Relaxed structures: Sc2S3

In Sc2S3, a fraction x of the S atoms was replaced by Te. Every composition used one cell of 10 atoms with 6 of these sites, and the atoms and the lattice relaxed.

Sc2S3 (C2/c), relaxed in HISS+SOC:
{"group": "C2/c", "cell": {"a": 6.496, "b": 10.932, "c": 6.345, "beta": 109.92}, "sites": [["S", "4d", 0.25, 0.25, 0.5], ["S", "8f", 0.228, 0.4109, 0.9994], ["Sc", "4e", 0, 0.2424, 0.75], ["Sc", "4e", 0, 0.4115, 0.25]]}

Sc2TeS2 (Cc), relaxed in PBEsol:
{"group": "Cc", "cell": {"a": 6.483, "b": 11.392, "c": 6.454, "beta": 108.61}, "sites": [["S", "4a", 0.2315, 0.4063, 0.4916], ["S", "4a", 0.2576, 0.2498, 0.0062], ["Sc", "4a", 0.0337, 0.4045, 0.7649], ["Sc", "4a", 0.4996, 0.2488, 0.7393], ["Te", "4a", 0.2275, 0.0692, 0.498]]}

Sc2TeS2 (Cc), relaxed in HSE06:
{"group": "Cc", "cell": {"a": 6.606, "b": 11.532, "c": 6.553, "beta": 108.79}, "sites": [["S", "4a", 0.2262, 0.4037, 0.4933], ["S", "4a", 0.2571, 0.2521, 0.0076], ["Sc", "4a", 0.0312, 0.402, 0.7622], ["Sc", "4a", 0.4995, 0.2502, 0.739], ["Te", "4a", 0.236, 0.0716, 0.4979]]}

Sc2Te2S (C2/c), relaxed in PBEsol:
{"group": "C2/c", "cell": {"a": 6.67, "b": 11.895, "c": 6.624, "beta": 106.95}, "sites": [["S", "4c", 0.25, 0.25, 0], ["Sc", "4e", 0, 0.2482, 0.25], ["Sc", "4e", 0, 0.3863, 0.75], ["Te", "8f", 0.2417, 0.0778, 0.5131]]}

Sc2Te2S (C2/c), relaxed in HISS+SOC:
{"group": "C2/c", "cell": {"a": 6.822, "b": 12.021, "c": 6.757, "beta": 107.3}, "sites": [["S", "4c", 0.25, 0.25, 0], ["Sc", "4e", 0, 0.247, 0.25], ["Sc", "4e", 0, 0.3834, 0.75], ["Te", "8f", 0.2496, 0.4192, 0.4897]]}

Sc2Te2S (C2/c), relaxed in HSE06:
{"group": "C2/c", "cell": {"a": 6.818, "b": 12.031, "c": 6.751, "beta": 107.33}, "sites": [["S", "4c", 0.25, 0.25, 0], ["Sc", "4e", 0, 0.2472, 0.25], ["Sc", "4e", 0, 0.3835, 0.75], ["Te", "8f", 0.2494, 0.0802, 0.5104]]}

Sc4Te5S (P-1), relaxed in PBEsol:
{"group": "P-1", "cell": {"a": 6.804, "b": 6.882, "c": 6.89, "alpha": 61.0, "beta": 71.77, "gamma": 80.17}, "sites": [["S", "1g", 0, 0.5, 0.5], ["Sc", "2i", 0.2347, 0.1963, 0.4184], ["Sc", "2i", 0.2398, 0.5007, 0.7329], ["Te", "1e", 0.5, 0.5, 0], ["Te", "2i", 0.0017, 0.8385, 0.8384], ["Te", "2i", 0.4911, 0.8418, 0.3255]]}

Sc4Te5S (P-1), relaxed in HSE06:
{"group": "P-1", "cell": {"a": 6.922, "b": 6.99, "c": 7.03, "alpha": 60.82, "beta": 71.49, "gamma": 80.01}, "sites": [["S", "1g", 0, 0.5, 0.5], ["Sc", "2i", 0.2353, 0.2014, 0.4158], ["Sc", "2i", 0.2406, 0.4973, 0.7363], ["Te", "1e", 0.5, 0.5, 0], ["Te", "2i", 0.0005, 0.8349, 0.8314], ["Te", "2i", 0.4916, 0.8358, 0.3366]]}

Sc2Te3 (C2/c), relaxed in HISS+SOC:
{"group": "C2/c", "cell": {"a": 7.245, "b": 12.399, "c": 7.115, "beta": 109.51}, "sites": [["Sc", "4e", 0, 0.2483, 0.75], ["Sc", "4e", 0, 0.4125, 0.25], ["Te", "4d", 0.25, 0.25, 0.5], ["Te", "8f", 0.2409, 0.4146, 0.9997]]}
